Relaxed structures: LaPd4In2

Films of LaPd4In2 with (101) faces were cut to different thicknesses. Each has the bulk's composition, and bare surfaces. Indices refer to the conventional cell of the ordered crystal (I4/mmm). The in-plane lattice was held at the bulk's, and all atoms relaxed.

LaPd4In2 (I4/mmm), relaxed in r2SCAN+SOC:
{"group": "I4/mmm", "cell": {"a": 6.849, "c": 5.746}, "sites": [["In", "4d", 0, 0.5, 0.25], ["La", "2a", 0, 0, 0], ["Pd", "8h", 0.2013, 0.2013, 0.5]]}

The (101) surface of LaPd4In2 (I4/mmm), 4.4 Å film, relaxed in r2SCAN:
7
Lattice="5.632 -0.0024 0 -1.4653 5.438 0 0 0 15.6057" pbc="T T F"
In 4.189 1.104 6.524
Pd 1.415 0.611 6.675
Pd 3.944 3.911 6.675
La 1.462 3.194 7.803
Pd 2.974 0.34 8.931
Pd 4.611 2.476 8.931
In -1.265 5.285 9.082

The (101) surface of LaPd4In2 (I4/mmm), 4.4 Å film, relaxed in PBEsol:
7
Lattice="5.5823 0.0019 0 -1.4483 5.3911 0 0 0 15.6057" pbc="T T F"
In 4.156 1.095 6.515
Pd 1.401 0.607 6.689
Pd 3.912 3.883 6.689
La 1.451 3.169 7.803
Pd 2.95 0.339 8.917
Pd 4.573 2.456 8.917
In -1.254 5.242 9.091

The (101) surface of LaPd4In2 (I4/mmm), 4.4 Å film, relaxed in r2SCAN+SOC:
7
Lattice="5.6313 -0.0015 0 -1.4643 5.4376 0 0 0 15.6057" pbc="T T F"
In 4.189 1.104 6.525
Pd 1.416 0.61 6.674
Pd 3.946 3.91 6.674
La 1.462 3.195 7.803
Pd 2.972 0.342 8.932
Pd 4.609 2.477 8.932
In -1.265 5.285 9.08

The (101) surface of LaPd4In2 (I4/mmm), 8.7 Å film, relaxed in r2SCAN:
14
Lattice="5.632 -0.0024 0 -1.4653 5.438 0 0 0 19.9671" pbc="T T F"
Pd 1.484 0.561 6.627
In 4.189 1.104 6.566
Pd 4.011 3.857 6.627
La 1.511 3.156 7.814
In -1.399 5.387 8.901
Pd 2.924 0.331 9.114
Pd 4.606 2.526 9.114
Pd 1.244 1.619 10.853
Pd 2.926 3.814 10.853
In 0.152 4.198 11.066
La 4.339 0.989 12.153
Pd 1.839 0.288 13.34
Pd 4.366 3.584 13.34
In 1.661 3.041 13.401

The (101) surface of LaPd4In2 (I4/mmm), 8.7 Å film, relaxed in PBEsol:
14
Lattice="5.5823 0.0019 0 -1.4483 5.3911 0 0 0 19.9671" pbc="T T F"
In 4.17 1.085 6.577
Pd 1.481 0.551 6.66
Pd 3.987 3.82 6.66
La 1.509 3.124 7.841
In -1.384 5.342 8.917
Pd 2.9 0.332 9.12
Pd 4.567 2.507 9.12
Pd 1.235 1.608 10.847
Pd 2.902 3.783 10.847
In 0.155 4.162 11.051
La 4.292 0.991 12.127
Pd 1.815 0.295 13.307
Pd 4.321 3.564 13.307
In 1.632 3.03 13.391

The (101) surface of LaPd4In2 (I4/mmm), 8.7 Å film, relaxed in r2SCAN+SOC:
14
Lattice="5.6313 -0.0015 0 -1.4643 5.4376 0 0 0 19.9671" pbc="T T F"
Pd 1.487 0.557 6.628
In 4.191 1.103 6.567
Pd 4.015 3.855 6.628
La 1.512 3.156 7.812
In -1.397 5.386 8.901
Pd 2.925 0.331 9.115
Pd 4.607 2.526 9.115
Pd 1.243 1.62 10.852
Pd 2.926 3.815 10.852
In 0.152 4.199 11.066
La 4.338 0.99 12.155
Pd 1.835 0.291 13.339
Pd 4.363 3.589 13.339
In 1.659 3.043 13.4

The (101) surface of LaPd4In2 (I4/mmm), 13.1 Å film, relaxed in r2SCAN:
21
Lattice="5.632 -0.0024 0 -1.4653 5.438 0 0 0 24.3285" pbc="T T F"
In 4.202 1.093 6.54
Pd 1.494 0.554 6.625
Pd 4.02 3.849 6.625
La 1.515 3.154 7.776
In -1.408 5.394 8.892
Pd 2.925 0.313 9.093
Pd 4.624 2.53 9.093
Pd 1.261 1.617 10.854
Pd 2.932 3.798 10.854
In 0.111 4.23 11.063
La 4.389 0.951 12.164
In 1.568 3.112 13.266
Pd 1.884 0.287 13.474
Pd 4.379 3.542 13.474
Pd 0.22 1.591 15.236
Pd 2.688 4.81 15.236
In 3.088 1.948 15.437
La 0.165 4.188 16.552
Pd 1.651 1.35 17.703
Pd 3.292 3.491 17.703
In 4.575 0.808 17.788

The (101) surface of LaPd4In2 (I4/mmm), 13.1 Å film, relaxed in PBEsol:
21
Lattice="5.5823 0.0019 0 -1.4483 5.3911 0 0 0 24.3285" pbc="T T F"
In 4.183 1.074 6.574
Pd 1.492 0.543 6.678
Pd 3.998 3.811 6.678
La 1.517 3.118 7.831
In -1.386 5.344 8.926
Pd 2.906 0.313 9.121
Pd 4.587 2.505 9.121
Pd 1.254 1.604 10.866
Pd 2.911 3.765 10.866
In 0.116 4.192 11.071
La 4.35 0.946 12.164
In 1.555 3.089 13.257
Pd 1.865 0.286 13.462
Pd 4.342 3.518 13.462
Pd 0.212 1.577 15.208
Pd 2.666 4.778 15.208
In 3.057 1.938 15.403
La 0.153 4.163 16.497
Pd 1.626 1.348 17.65
Pd 3.255 3.472 17.65
In 4.518 0.818 17.754

The (101) surface of LaPd4In2 (I4/mmm), 13.1 Å film, relaxed in r2SCAN+SOC:
21
Lattice="5.6313 -0.0015 0 -1.4643 5.4376 0 0 0 24.3285" pbc="T T F"
In 4.203 1.093 6.545
Pd 1.496 0.552 6.627
Pd 4.023 3.848 6.627
La 1.515 3.154 7.778
In -1.405 5.392 8.893
Pd 2.926 0.314 9.094
Pd 4.624 2.529 9.094
Pd 1.261 1.618 10.854
Pd 2.932 3.798 10.854
In 0.112 4.229 11.063
La 4.388 0.951 12.164
In 1.569 3.113 13.265
Pd 1.884 0.287 13.475
Pd 4.38 3.543 13.475
Pd 0.219 1.59 15.234
Pd 2.688 4.812 15.234
In 3.086 1.95 15.436
La 0.166 4.188 16.551
Pd 1.649 1.352 17.701
Pd 3.289 3.493 17.701
In 4.573 0.81 17.784
